Relaxed structures: FeCoPd

In FeCoPd, every Pd atom was replaced by Ni, Cu or Pt. Each began in the structure of FeCoPd, and the atoms and the lattice relaxed within its symmetry.

FeCoNi (P3m1), held on the lattice of FeCoPd, spin-polarized, relaxed in PBEsol (VASP):
{"group": "P3m1", "cell": {"a": 2.631, "c": 6.18}, "sites": [["Co", "1a", 0, 0, 0.9993], ["Fe", "1b", "1/3", "2/3", 0.3342], ["Ni", "1c", "2/3", "1/3", 0.6665]]}
